Relaxed structures: WMoO6

In WMoO6, every O atom was replaced by S or Se. Each began in the structure of WMoO6, and the atoms and the lattice relaxed within its symmetry.

WMoO6 (Pmma), unstable to distortion according to a learned potential, relaxed in PBEsol (CP2K):
{"group": "Pmma", "cell": {"a": 7.482, "b": 7.482, "c": 3.972}, "sites": [["Mo", "2e", 0.25, 0, 0.077], ["O", "2a", 0, 0, 0], ["O", "2b", 0, 0.5, 0], ["O", "2e", 0.25, 0, 0.5105], ["O", "2f", 0.25, 0.5, 0.4919], ["O", "4k", 0.25, 0.2505, 0.0017], ["W", "2f", 0.25, 0.5, 0.9317]]}

WMoS6 (Pmma), unstable to distortion according to a learned potential, relaxed in PBEsol (CP2K) (doubtful: it relaxed to a cell whose proportions differ from the given one's by over 8%):
{"group": "Pmma", "cell": {"a": 8.916, "b": 8.92, "c": 5.755}, "sites": [["Mo", "2e", 0.25, 0, 0.1024], ["S", "2a", 0, 0, 0], ["S", "2b", 0, 0.5, 0], ["S", "2e", 0.25, 0, 0.4695], ["S", "2f", 0.25, 0.5, 0.53], ["S", "4k", 0.25, 0.251, 0.9999], ["W", "2f", 0.25, 0.5, 0.8989]]}

WMoSe6 (Pmma), unstable to distortion according to a learned potential, relaxed in PBEsol (CP2K) (doubtful: it relaxed to a cell whose proportions differ from the given one's by over 8%):
{"group": "Pmma", "cell": {"a": 9.409, "b": 9.415, "c": 6.067}, "sites": [["Mo", "2e", 0.25, 0, 0.1038], ["Se", "2a", 0, 0, 0], ["Se", "2b", 0, 0.5, 0], ["Se", "2e", 0.25, 0, 0.476], ["Se", "2f", 0.25, 0.5, 0.5215], ["Se", "4k", 0.25, 0.2498, 0.9919], ["W", "2f", 0.25, 0.5, 0.8951]]}
